Relaxed structures: CoPtPdMn

A uniaxial stress strained CoPtPdMn along [010]. Positive strain is tensile. Indices refer to the conventional cell of the ordered crystal (Pmmm). On the tetragonal axes of the simpler crystal in which Co and Mn aren't told apart, [010] is of the type <100>. The atoms and the rest of the lattice relaxed, so that the only stress is the imposed one.

CoPtPdMn (Pmmm), spin-polarized, relaxed in PBE (VASP):
{"group": "Pmmm", "cell": {"a": 3.75, "b": 3.843, "c": 3.861}, "sites": [["Co", "1a", 0, 0, 0], ["Mn", "1g", 0, 0.5, 0.5], ["Pd", "1d", 0.5, 0, 0.5], ["Pt", "1f", 0.5, 0.5, 0]]}

CoPtPdMn (Pmmm), -0.8% uniaxial strain along [010], spin-polarized, relaxed in PBE (VASP):
{"group": "Pmmm", "cell": {"a": 3.759, "b": 3.812, "c": 3.875}, "sites": [["Co", "1a", 0, 0, 0], ["Mn", "1g", 0, 0.5, 0.5], ["Pd", "1d", 0.5, 0, 0.5], ["Pt", "1f", 0.5, 0.5, 0]]}

CoPtPdMn (Pmmm), -1.6% uniaxial strain along [010], spin-polarized, relaxed in PBE (VASP):
{"group": "Pmmm", "cell": {"a": 3.768, "b": 3.781, "c": 3.89}, "sites": [["Co", "1a", 0, 0, 0], ["Mn", "1g", 0, 0.5, 0.5], ["Pd", "1d", 0.5, 0, 0.5], ["Pt", "1f", 0.5, 0.5, 0]]}

CoPtPdMn (Pmmm), -2.4% uniaxial strain along [010], spin-polarized, relaxed in PBE (VASP):
{"group": "Pmmm", "cell": {"a": 3.751, "b": 3.778, "c": 3.905}, "sites": [["Co", "1a", 0, 0, 0], ["Mn", "1d", 0.5, 0, 0.5], ["Pd", "1g", 0, 0.5, 0.5], ["Pt", "1f", 0.5, 0.5, 0]]}

CoPtPdMn (Pmmm), -2.4% uniaxial strain along [010], other dimensions held, spin-polarized, relaxed in PBE (VASP):
{"group": "Pmmm", "cell": {"a": 3.75, "b": 3.751, "c": 3.861}, "sites": [["Co", "1a", 0, 0, 0], ["Mn", "1g", 0, 0.5, 0.5], ["Pd", "1d", 0.5, 0, 0.5], ["Pt", "1f", 0.5, 0.5, 0]]}
